Relaxed structures: Zr5Sn3Si

In Zr5Sn3Si, one Si atom in 4 was replaced by Al, Ga or As. All runs used one cell of 36 atoms, in which the atoms and the lattice relaxed.

Zr5Sn3Si (P63/mcm), relaxed in r2SCAN:
{"group": "P6_3/mcm", "cell": {"a": 8.676, "c": 5.877}, "sites": [["Si", "2b", 0, 0, 0], ["Sn", "6g", 0, 0.3947, 0.75], ["Zr", "4d", "1/3", "2/3", 0], ["Zr", "6g", 0, 0.2579, 0.25]]}

Zr5Sn3Si (P63/mcm), relaxed in PBEsol:
{"group": "P6_3/mcm", "cell": {"a": 8.593, "c": 5.814}, "sites": [["Si", "2b", 0, 0, 0], ["Sn", "6g", 0, 0.3935, 0.75], ["Zr", "4d", "1/3", "2/3", 0], ["Zr", "6g", 0, 0.2593, 0.25]]}

Zr5Sn3Si (P63/mcm), relaxed in r2SCAN+D3(BJ):
{"group": "P6_3/mcm", "cell": {"a": 8.631, "c": 5.842}, "sites": [["Si", "2b", 0, 0, 0], ["Sn", "6g", 0, 0.3942, 0.25], ["Zr", "4d", "1/3", "2/3", 0], ["Zr", "6g", 0, 0.2585, 0.75]]}

Zr5Sn3Si (P63/mcm), relaxed in HSE06:
{"group": "P6_3/mcm", "cell": {"a": 8.644, "c": 5.855}, "sites": [["Si", "2b", 0, 0, 0], ["Sn", "6g", 0, 0.3949, 0.75], ["Zr", "4d", "1/3", "2/3", 0], ["Zr", "6g", 0, 0.2581, 0.25]]}

Al substituting for Si in Zr5Sn3Si (P63/mcm), 1 in 4, relaxed in r2SCAN:
{"group": "P-31m", "cell": {"a": 8.68, "c": 11.776}, "sites": [["Al", "1a", 0, 0, 0], ["Si", "1b", 0, 0, 0.5], ["Si", "2e", 0, 0, 0.2455], ["Sn", "6k", 0, 0.3896, 0.8761], ["Sn", "6k", 0, 0.3955, 0.3758], ["Zr", "2c", "1/3", "2/3", 0], ["Zr", "2d", "1/3", "2/3", 0.5], ["Zr", "4h", "1/3", "2/3", 0.2495], ["Zr", "6k", 0, 0.2566, 0.6254], ["Zr", "6k", 0, 0.2647, 0.1285]]}

Al substituting for Si in Zr5Sn3Si (P63/mcm), 1 in 4, relaxed in PBEsol:
{"group": "P-31m", "cell": {"a": 8.597, "c": 11.65}, "sites": [["Al", "1a", 0, 0, 0], ["Si", "1b", 0, 0, 0.5], ["Si", "2e", 0, 0, 0.2463], ["Sn", "6k", 0, 0.3884, 0.8761], ["Sn", "6k", 0, 0.3943, 0.376], ["Zr", "2c", "1/3", "2/3", 0], ["Zr", "2d", "1/3", "2/3", 0.5], ["Zr", "4h", "1/3", "2/3", 0.2496], ["Zr", "6k", 0, 0.2582, 0.6253], ["Zr", "6k", 0, 0.2661, 0.1288]]}

Al substituting for Si in Zr5Sn3Si (P63/mcm), 1 in 4, relaxed in r2SCAN+D3(BJ):
{"group": "P-31m", "cell": {"a": 8.635, "c": 11.704}, "sites": [["Al", "1a", 0, 0, 0], ["Si", "1b", 0, 0, 0.5], ["Si", "2e", 0, 0, 0.2456], ["Sn", "6k", 0, 0.3892, 0.876], ["Sn", "6k", 0, 0.3951, 0.3758], ["Zr", "2c", "1/3", "2/3", 0], ["Zr", "2d", "1/3", "2/3", 0.5], ["Zr", "4h", "1/3", "2/3", 0.2495], ["Zr", "6k", 0, 0.2571, 0.6254], ["Zr", "6k", 0, 0.2651, 0.1283]]}

Al substituting for Si in Zr5Sn3Si (P63/mcm), 1 in 4, relaxed in HSE06:
{"group": "P-31m", "cell": {"a": 8.648, "c": 11.733}, "sites": [["Al", "1a", 0, 0, 0], ["Si", "1b", 0, 0, 0.5], ["Si", "2e", 0, 0, 0.2461], ["Sn", "6k", 0, 0.39, 0.8762], ["Sn", "6k", 0, 0.3957, 0.3757], ["Zr", "2c", "1/3", "2/3", 0], ["Zr", "2d", "1/3", "2/3", 0.5], ["Zr", "4h", "1/3", "2/3", 0.2494], ["Zr", "6k", 0, 0.2568, 0.6251], ["Zr", "6k", 0, 0.2645, 0.1288]]}

Ga substituting for Si in Zr5Sn3Si (P63/mcm), 1 in 4, relaxed in r2SCAN:
{"group": "P-31m", "cell": {"a": 8.677, "c": 11.774}, "sites": [["Ga", "1a", 0, 0, 0], ["Si", "1b", 0, 0, 0.5], ["Si", "2e", 0, 0, 0.2487], ["Sn", "6k", 0, 0.3914, 0.8759], ["Sn", "6k", 0, 0.395, 0.3754], ["Zr", "2c", "1/3", "2/3", 0], ["Zr", "2d", "1/3", "2/3", 0.5], ["Zr", "4h", "1/3", "2/3", 0.2498], ["Zr", "6k", 0, 0.2576, 0.625], ["Zr", "6k", 0, 0.2618, 0.1274]]}

Ga substituting for Si in Zr5Sn3Si (P63/mcm), 1 in 4, relaxed in PBEsol:
{"group": "P-31m", "cell": {"a": 8.594, "c": 11.645}, "sites": [["Ga", "1a", 0, 0, 0], ["Si", "1b", 0, 0, 0.5], ["Si", "2e", 0, 0, 0.249], ["Sn", "6k", 0, 0.3902, 0.8758], ["Sn", "6k", 0, 0.3938, 0.3755], ["Zr", "2c", "1/3", "2/3", 0], ["Zr", "2d", "1/3", "2/3", 0.5], ["Zr", "4h", "1/3", "2/3", 0.2499], ["Zr", "6k", 0, 0.259, 0.625], ["Zr", "6k", 0, 0.2632, 0.1275]]}

Ga substituting for Si in Zr5Sn3Si (P63/mcm), 1 in 4, relaxed in r2SCAN+D3(BJ):
{"group": "P-31m", "cell": {"a": 8.633, "c": 11.702}, "sites": [["Ga", "1a", 0, 0, 0], ["Si", "1b", 0, 0, 0.5], ["Si", "2e", 0, 0, 0.2488], ["Sn", "6k", 0, 0.391, 0.8759], ["Sn", "6k", 0, 0.3946, 0.3754], ["Zr", "2c", "1/3", "2/3", 0], ["Zr", "2d", "1/3", "2/3", 0.5], ["Zr", "4h", "1/3", "2/3", 0.2498], ["Zr", "6k", 0, 0.2581, 0.625], ["Zr", "6k", 0, 0.2622, 0.1273]]}

Ga substituting for Si in Zr5Sn3Si (P63/mcm), 1 in 4, relaxed in HSE06:
{"group": "P-31m", "cell": {"a": 8.646, "c": 11.731}, "sites": [["Ga", "1a", 0, 0, 0], ["Si", "1b", 0, 0, 0.5], ["Si", "2e", 0, 0, 0.2487], ["Sn", "6k", 0, 0.3915, 0.876], ["Sn", "6k", 0, 0.3953, 0.3754], ["Zr", "2c", "1/3", "2/3", 0], ["Zr", "2d", "1/3", "2/3", 0.5], ["Zr", "4h", "1/3", "2/3", 0.2498], ["Zr", "6k", 0, 0.2577, 0.6249], ["Zr", "6k", 0, 0.2621, 0.1278]]}

As substituting for Si in Zr5Sn3Si (P63/mcm), 1 in 4, relaxed in r2SCAN:
{"group": "P-31m", "cell": {"a": 8.675, "c": 11.79}, "sites": [["As", "1a", 0, 0, 0], ["Si", "1b", 0, 0, 0.5], ["Si", "2e", 0, 0, 0.2596], ["Sn", "6k", 0, 0.3942, 0.3746], ["Sn", "6k", 0, 0.3965, 0.875], ["Zr", "2c", "1/3", "2/3", 0], ["Zr", "2d", "1/3", "2/3", 0.5], ["Zr", "4h", "1/3", "2/3", 0.2499], ["Zr", "6k", 0, 0.2562, 0.1284], ["Zr", "6k", 0, 0.2605, 0.6226]]}

As substituting for Si in Zr5Sn3Si (P63/mcm), 1 in 4, relaxed in PBEsol:
{"group": "P-31m", "cell": {"a": 8.593, "c": 11.655}, "sites": [["As", "1a", 0, 0, 0], ["Si", "1b", 0, 0, 0.5], ["Si", "2e", 0, 0, 0.2582], ["Sn", "6k", 0, 0.393, 0.3747], ["Sn", "6k", 0, 0.3953, 0.875], ["Zr", "2c", "1/3", "2/3", 0], ["Zr", "2d", "1/3", "2/3", 0.5], ["Zr", "4h", "1/3", "2/3", 0.25], ["Zr", "6k", 0, 0.2577, 0.1278], ["Zr", "6k", 0, 0.2615, 0.623]]}

As substituting for Si in Zr5Sn3Si (P63/mcm), 1 in 4, relaxed in r2SCAN+D3(BJ):
{"group": "P-31m", "cell": {"a": 8.631, "c": 11.715}, "sites": [["As", "1a", 0, 0, 0], ["Si", "1b", 0, 0, 0.5], ["Si", "2e", 0, 0, 0.2592], ["Sn", "6k", 0, 0.3937, 0.3746], ["Sn", "6k", 0, 0.396, 0.875], ["Zr", "2c", "1/3", "2/3", 0], ["Zr", "2d", "1/3", "2/3", 0.5], ["Zr", "4h", "1/3", "2/3", 0.25], ["Zr", "6k", 0, 0.2569, 0.1282], ["Zr", "6k", 0, 0.261, 0.6228]]}

As substituting for Si in Zr5Sn3Si (P63/mcm), 1 in 4, relaxed in HSE06:
{"group": "P-31m", "cell": {"a": 8.644, "c": 11.74}, "sites": [["As", "1a", 0, 0, 0], ["Si", "1b", 0, 0, 0.5], ["Si", "2e", 0, 0, 0.2589], ["Sn", "6k", 0, 0.3944, 0.3747], ["Sn", "6k", 0, 0.3966, 0.875], ["Zr", "2c", "1/3", "2/3", 0], ["Zr", "2d", "1/3", "2/3", 0.5], ["Zr", "4h", "1/3", "2/3", 0.2499], ["Zr", "6k", 0, 0.2565, 0.1282], ["Zr", "6k", 0, 0.2605, 0.6228]]}
